Relaxed structures: ZnY2O4

In ZnY2O4, a fraction x of the Zn atoms was replaced by Mg. Every composition used one cell of 14 atoms with 2 of these sites, and the atoms and the lattice relaxed.

ZnY2O4 (Fd-3m), relaxed in optPBE-vdW (VASP):
{"group": "Fd-3m", "origin": 2, "cell": {"a": 9.357}, "sites": [["O", "32e", 0.0061, 0.0061, 0.7439], ["Y", "16d", 0, 0, 0.5], ["Zn", "8a", 0.125, 0.125, 0.125]]}

ZnY2O4 (Fd-3m), relaxed in r2SCAN+D3(BJ) (our DFT code):
{"group": "Fd-3m", "origin": 2, "cell": {"a": 9.236}, "sites": [["O", "32e", 0.005, 0.005, 0.745], ["Y", "16d", 0, 0, 0.5], ["Zn", "8a", 0.125, 0.125, 0.125]]}

ZnY2O4 (Fd-3m), relaxed in HSE06 (our DFT code):
{"group": "Fd-3m", "origin": 2, "cell": {"a": 9.267}, "sites": [["O", "32e", 0.0059, 0.0059, 0.7441], ["Y", "16d", 0, 0, 0.5], ["Zn", "8a", 0.125, 0.125, 0.125]]}

ZnY2O4 (Fd-3m), relaxed in LDA (CP2K):
{"group": "Fd-3m", "origin": 2, "cell": {"a": 9.131}, "sites": [["O", "32e", 0.0053, 0.0053, 0.7447], ["Y", "16d", 0, 0, 0.5], ["Zn", "8a", 0.125, 0.125, 0.125]]}

MgZnY4O8 (F-43m), relaxed in PBEsol (our DFT code):
{"group": "F-43m", "cell": {"a": 9.24}, "sites": [["Mg", "4c", 0.25, 0.25, 0.25], ["O", "16e", 0.1188, 0.1188, 0.1188], ["O", "16e", 0.1301, 0.1301, 0.6301], ["Y", "16e", 0.1247, 0.1247, 0.8753], ["Zn", "4b", 0, 0, 0.5]]}

MgZnY4O8 (F-43m), relaxed in optPBE-vdW (VASP):
{"group": "F-43m", "cell": {"a": 9.355}, "sites": [["Mg", "4c", 0.25, 0.25, 0.25], ["O", "16e", 0.1193, 0.1193, 0.1193], ["O", "16e", 0.1309, 0.1309, 0.6309], ["Y", "16e", 0.1247, 0.1247, 0.8753], ["Zn", "4b", 0, 0, 0.5]]}

MgZnY4O8 (F-43m), relaxed in r2SCAN+D3(BJ) (our DFT code):
{"group": "F-43m", "cell": {"a": 9.249}, "sites": [["Mg", "4c", 0.25, 0.25, 0.25], ["O", "16e", 0.1195, 0.1195, 0.1195], ["O", "16e", 0.1298, 0.1298, 0.6298], ["Y", "16e", 0.1248, 0.1248, 0.8752], ["Zn", "4b", 0, 0, 0.5]]}

MgZnY4O8 (F-43m), relaxed in HSE06 (our DFT code):
{"group": "F-43m", "cell": {"a": 9.274}, "sites": [["Mg", "4c", 0.25, 0.25, 0.25], ["O", "16e", 0.1189, 0.1189, 0.1189], ["O", "16e", 0.1307, 0.1307, 0.6307], ["Y", "16e", 0.1247, 0.1247, 0.8753], ["Zn", "4b", 0, 0, 0.5]]}

MgZnY4O8 (F-43m), relaxed in LDA (CP2K):
{"group": "F-43m", "cell": {"a": 9.159}, "sites": [["Mg", "4c", 0.25, 0.25, 0.25], ["O", "16e", 0.1181, 0.1181, 0.1181], ["O", "16e", 0.13, 0.13, 0.63], ["Y", "16e", 0.1248, 0.1248, 0.8752], ["Zn", "4b", 0, 0, 0.5]]}

MgY2O4 (Fd-3m), relaxed in r2SCAN+D3(BJ) (our DFT code):
{"group": "Fd-3m", "origin": 2, "cell": {"a": 9.262}, "sites": [["Mg", "8a", 0.125, 0.125, 0.125], ["O", "32e", 0.0053, 0.0053, 0.7447], ["Y", "16d", 0, 0, 0.5]]}

MgY2O4 (Fd-3m), relaxed in HSE06 (our DFT code):
{"group": "Fd-3m", "origin": 2, "cell": {"a": 9.28}, "sites": [["Mg", "8a", 0.125, 0.125, 0.125], ["O", "32e", 0.0059, 0.0059, 0.7441], ["Y", "16d", 0, 0, 0.5]]}
